Relaxed structures: Rb2PtS2

In Rb2PtS2, every S atom was replaced by O, Se or Te. Each began in the structure of Rb2PtS2, and the atoms and the lattice relaxed within its symmetry.

Rb2PtO2 (Immm), relaxed in PBEsol:
{"group": "Immm", "cell": {"a": 3.229, "b": 6.092, "c": 9.034}, "sites": [["O", "4g", 0, 0.21, 0], ["Pt", "2b", 0, 0.5, 0.5], ["Rb", "4i", 0, 0, 0.3227]]}
